Relaxed structures: HfSe2

The crystal structure of HfSe2 at 2 GPa was changed from octahedral (1T) to pyrite or trigonal prismatic (2H). The composition was held, and the atoms and the lattice relaxed at 2 GPa within each structure's symmetry.

HfSe2 (Pa-3), at 2 GPa, relaxed in PBE+D3(BJ) (GPAW):
{"group": "Pa-3", "cell": {"a": 6.495}, "sites": [["Hf", "4a", 0, 0, 0], ["Se", "8c", 0.1465, 0.6465, 0.8535]]}

HfSe2 (P63/mmc), at 2 GPa, relaxed in PBE+D3(BJ) (GPAW):
{"group": "P6_3/mmc", "cell": {"a": 3.603, "c": 12.291}, "sites": [["Hf", "2c", "1/3", "2/3", 0.25], ["Se", "4f", "1/3", "2/3", 0.6136]]}
